Computed properties of SrNiS3 (P63/mmc)

SrNiS3 was modelled from BaNiO3 (P63mc) by replacing O by S, then replacing Ba by Sr.

Method
The geometry is from r2SCAN (our DFT code, 500 eV cutoff) under symmetry constraints. Single-point runs followed with OFR2 (VASP). Values from PBEsol (our DFT code) and the machine-learned potential PET-OMat-S follow a separate relaxation.

Computing times, on virtual CPUs of a shared AMD EPYC server
Method | k-points | One run
r2SCAN (our DFT code) | 6×6×6 | 47 s on 1 CPU
r2SCAN (VASP) | 6×6×6 | not given
PBEsol (our DFT code) | 6×6×6 | 27 s on 1 CPU
OFR2 (VASP) | 6×6×6 | not given
r2SCAN (our DFT code, second run) | 6×6×6 | 30 s on 1 CPU
HSE06 (our DFT code) | 6×6×6 | 58 s on 6 CPUs
PET-OMat-S | n/a | under 1 s on 1 CPU
PBEsol+DMFT (w2dynamics) | 6×6×6 | not given
One run is the wall time to compute the 10-atom cell from scratch, at fixed geometry with those k-points, plus any analysis of its bands, orbitals and charges, which differs between methods. DMFT's k-points and times are for primitive cells, which can have fewer atoms, and one run covers its bands and all the iterations of its loop.

A machine-learned potential finds that this structure, once disturbed, distorts and gains at least 41 meV per atom. The properties listed below are for a state with no moment on Ni. The formation energy's elemental references include the S8 molecule. OFR2 is an orbital-free form of r2SCAN, made for metals, which takes the density's Laplacian in place of the kinetic energy density. The density of states is a broadened average over interpolated bands, and can be 20% or more from the value at the Fermi level itself.

Properties
Formation energy (eV/atom): r2SCAN gives −1.034, PBEsol gives −0.916, PET-OMat-S gives −0.848
Volume per atom (Å³): r2SCAN gives 20.31, PBEsol gives 19.22, PET-OMat-S gives 20.34
Density of states within 0.4 eV of E_F (states/eV per atom): r2SCAN gives 0.39, PBEsol gives 0.57, OFR2 gives 0.46

It has no band gap in r2SCAN, and the states at the Fermi level are mainly S p and Ni d. Dynamical mean-field theory (PBEsol+DMFT in w2dynamics; U = 8.5 eV and J = 0.93 eV on Ni d; a static U of 3 eV on S p) describes the paramagnet at 600 K. Such results depend on U and J, and some true Mott insulators stay metals. The paramagnet is a semimetal, or has a gap too narrow to survive at this temperature. It has no large unscreened d moment.

Stability
At 0 K, PBEsol finds it unstable, with imaginary vibration at the zone centre (down to 92i cm⁻¹).

Structure
data_SrNiS3
_symmetry_space_group_name_H-M 'P63/mmc'
_symmetry_Int_Tables_number 194
_cell_length_a 6.398
_cell_length_b 6.398
_cell_length_c 5.729
_cell_angle_alpha 90
_cell_angle_beta 90
_cell_angle_gamma 120
loop_
_atom_site_label
_atom_site_fract_x
_atom_site_fract_y
_atom_site_fract_z
S1 0.1594 0.3189 0.25
Ni1 0 0 0
Sr1 0.6667 0.3333 0.25